Relaxed structures: Fe3Pt

In Fe3Pt, one Fe atom in 24 was replaced by Na or Hf. All runs used one cell of 32 atoms, in which the atoms and the lattice relaxed.

Na substituting for Fe in Fe3Pt (Pm-3m), 1 in 24, spin-polarized, relaxed in r2SCAN:
{"group": "P4/mmm", "cell": {"a": 7.4, "c": 7.778}, "sites": [["Fe", "1b", 0, 0, 0.5], ["Fe", "1c", 0.5, 0.5, 0], ["Fe", "1d", 0.5, 0.5, 0.5], ["Fe", "2e", 0, 0.5, 0.5], ["Fe", "2f", 0, 0.5, 0], ["Fe", "8s", 0, 0.265, 0.2509], ["Fe", "8t", 0.2555, 0.5, 0.2527], ["Na", "1a", 0, 0, 0], ["Pt", "4j", 0.2557, 0.2557, 0], ["Pt", "4k", 0.2495, 0.2495, 0.5]]}

Na substituting for Fe in Fe3Pt (Pm-3m), 1 in 24, spin-polarized, relaxed in PBEsol:
{"group": "P4/mmm", "cell": {"a": 7.37, "c": 7.405}, "sites": [["Fe", "1b", 0, 0, 0.5], ["Fe", "1c", 0.5, 0.5, 0], ["Fe", "1d", 0.5, 0.5, 0.5], ["Fe", "2e", 0, 0.5, 0.5], ["Fe", "2f", 0, 0.5, 0], ["Fe", "8s", 0, 0.2643, 0.2522], ["Fe", "8t", 0.2559, 0.5, 0.2535], ["Na", "1a", 0, 0, 0], ["Pt", "4j", 0.255, 0.255, 0], ["Pt", "4k", 0.2498, 0.2498, 0.5]]}

Hf substituting for Fe in Fe3Pt (Pm-3m), 1 in 24, spin-polarized, relaxed in r2SCAN:
{"group": "P4/mmm", "cell": {"a": 7.406, "c": 7.805}, "sites": [["Fe", "1b", 0, 0, 0.5], ["Fe", "1c", 0.5, 0.5, 0], ["Fe", "1d", 0.5, 0.5, 0.5], ["Fe", "2e", 0, 0.5, 0.5], ["Fe", "2f", 0, 0.5, 0], ["Fe", "8s", 0, 0.2692, 0.2559], ["Fe", "8t", 0.2576, 0.5, 0.2517], ["Hf", "1a", 0, 0, 0], ["Pt", "4j", 0.2555, 0.2555, 0], ["Pt", "4k", 0.2511, 0.2511, 0.5]]}

Hf substituting for Fe in Fe3Pt (Pm-3m), 1 in 24, spin-polarized, relaxed in PBEsol:
{"group": "P4/mmm", "cell": {"a": 7.386, "c": 7.386}, "sites": [["Fe", "1b", 0, 0, 0.5], ["Fe", "1c", 0.5, 0.5, 0], ["Fe", "1d", 0.5, 0.5, 0.5], ["Fe", "2e", 0, 0.5, 0.5], ["Fe", "2f", 0, 0.5, 0], ["Fe", "8s", 0, 0.265, 0.2578], ["Fe", "8t", 0.2569, 0.5, 0.2517], ["Hf", "1a", 0, 0, 0], ["Pt", "4j", 0.2545, 0.2545, 0], ["Pt", "4k", 0.2519, 0.2519, 0.5]]}
